Relaxed structures: NiZnAl2

Films of NiZnAl2 with (100) faces were cut to different thicknesses. Each has the bulk's composition, and bare surfaces. Indices refer to the conventional cell of the ordered crystal (P21/m). The in-plane lattice was held at the bulk's, and all atoms relaxed.

The (100) surface of NiZnAl2 (P21/m), 6.2 Å film, relaxed in PBE (GPAW):
8
Lattice="2.8983 0 0 0 6.3242 0 0 0 17.9752" pbc="T T F"
Zn 2.174 0.505 6.505
Al 0.725 4.502 6.809
Ni 2.174 2.817 7.829
Al 0.725 0.997 8.722
Al 2.174 4.867 9.253
Ni 0.725 3.047 10.146
Al 2.174 1.362 11.166
Zn 0.725 5.359 11.47

The (100) surface of NiZnAl2 (P21/m), 12.4 Å film, relaxed in PBE (GPAW):
16
Lattice="2.8983 0 0 0 6.3242 0 0 0 24.1864" pbc="T T F"
Zn 2.174 0.385 6.643
Al 0.725 4.357 6.601
Ni 2.174 2.769 7.79
Al 0.725 1.099 8.864
Al 2.174 4.882 8.984
Ni 0.725 3.21 10.149
Zn 0.725 5.687 11.03
Al 2.174 1.732 11.456
Al 0.725 3.672 12.73
Zn 2.174 6.041 13.157
Ni 2.174 2.194 14.037
Al 0.725 0.522 15.202
Al 2.174 4.305 15.322
Ni 0.725 2.636 16.397
Zn 0.725 5.019 17.544
Al 2.174 1.048 17.586

The (100) surface of NiZnAl2 (P21/m), 18.6 Å film, relaxed in PBE (GPAW):
24
Lattice="2.8983 0 0 0 6.3242 0 0 0 30.3975" pbc="T T F"
Al 0.725 4.28 6.581
Zn 2.174 0.298 6.662
Ni 2.174 2.702 7.789
Al 0.725 1.053 8.875
Al 2.174 4.833 8.963
Ni 0.725 3.183 10.138
Zn 0.725 5.671 11.011
Al 2.174 1.702 11.44
Al 0.725 3.658 12.675
Zn 2.174 6.067 13.159
Ni 2.174 2.194 14.017
Al 0.725 0.616 15.237
Al 2.174 4.328 15.161
Ni 0.725 2.75 16.38
Zn 0.725 5.202 17.239
Al 2.174 1.286 17.722
Al 0.725 3.242 18.957
Zn 2.174 5.597 19.387
Ni 2.174 1.761 20.26
Al 0.725 0.111 21.435
Al 2.174 3.891 21.522
Ni 0.725 2.242 22.608
Zn 0.725 4.646 23.735
Al 2.174 0.664 23.817
